YTaAl (P4/nmm)

This crystal was modelled from YHfAl (P4/nmm) by replacing Hf by Ta.

The DFT code relaxed the cell in r2SCAN, with the DFT code's soft PAW datasets, plane waves to 500 eV, Gaussian smearing of 0.1 eV. A copy was also relaxed with the hybrid HSE06.

Computing times, on virtual CPUs of a shared AMD EPYC server
Method | k-points | One run
r2SCAN | 10×10×5 | 46 s on 1 CPU
r2SCAN+SOC | 10×10×5 | 83 s on 1 CPU
HSE06 | 8×8×4 | 47 s on 4 CPUs
HSE12s+SOC | 8×8×4 | 2.7 min on 12 CPUs
One run is the wall time to compute the 6-atom cell from scratch, at fixed geometry with those k-points, plus any analysis of its bands, orbitals and charges, which differs between methods.

The plasma energy is the unscreened one, from the bands' slopes on the Fermi surface, which was sampled on a fine grid of its own, and not on the k-mesh. It is not the plasmon's energy, which is shifted by transitions between bands. Among metals that have been measured, Drude fits to optical data mostly come within 10% of such values for simple and noble metals. They are up to about 40% lower for transition metals and their compounds, and lower still for strongly correlated ones. The mean over directions is a root mean square, and can be far from the value in any one direction: here the values in the basal plane and along c differ by a factor of up to 2.9. Spin-orbit coupling can matter with Ta: in tests on metals with 5d elements, it lowered the plasma energy by 5% typically and 17% at most. The product ρλ of resistivity and mean free path follows from the Fermi surface alone, which was sampled on a fine grid of its own, and not on the k-mesh. It assumes one mean free path λ for all electrons, and gives neither ρ nor λ by itself. The smaller it is, the less resistivity a thin film's or wire's surfaces add. As a guide to real films it is rough: among metals that have been measured, fits to resistivity against thickness match it for some, and are larger for most, at times tenfold. The mean over directions is a harmonic one, and can be far from the value in any one direction: here the values in the basal plane and along c differ by a factor of up to 4.7. Spin-orbit coupling can matter with Ta: in tests on W and Pt, it raised ρλ by 10 to 25%. HSE06 tends to make a metal's bands too wide and its moments too large, so a GGA is often nearer to measurement.

The crystal is tetragonal (P4/nmm). Its primitive cell in extended XYZ format, in Å:
6
Lattice="4.0912 0 0 0 4.0912 0 0 0 8.1034" pbc="T T T"
Al 2.046 0 6.171
Al 0 2.046 1.932
Y 2.046 0 2.751
Y 0 2.046 5.353
Ta 0 0 0
Ta 2.046 2.046 0

At 0 K, PBEsol in a DFT program finds almost no stiffness against one strain, though HSE06 finds no imaginary vibration at the zone centre.

Property | Method and value
Formation energy (eV/atom) | r2SCAN gives −0.250, HSE06 gives −0.281
Volume per atom (Å³) | r2SCAN gives 22.61, HSE06 gives 22.62
Drude plasma energy (mean over directions), in eV | r2SCAN gives 3.39
Resistivity times mean free path, ρλ (mean over directions), in 10⁻¹⁶ Ω m² | r2SCAN gives 20.7

It has no band gap in r2SCAN, and the states at the Fermi level are mainly Y d and Ta d. It has none in HSE06 or HSE12s+SOC either.